Relaxed structures: YScAuGa

The Ga and Au atoms of YScAuGa were arranged in different patterns on the sites that they share. All patterns used one cell of 16 atoms with 8 of these sites, and the atoms and the lattice relaxed.

YScAuGa (P42/mmc), relaxed in PBEsol (VASP):
{"group": "P4_2/mmc", "cell": {"a": 4.915, "c": 6.81}, "sites": [["Au", "2f", 0.5, 0.5, 0.25], ["Ga", "2e", 0, 0, 0.25], ["Sc", "2d", 0, 0.5, 0.5], ["Y", "2c", 0, 0.5, 0]]}
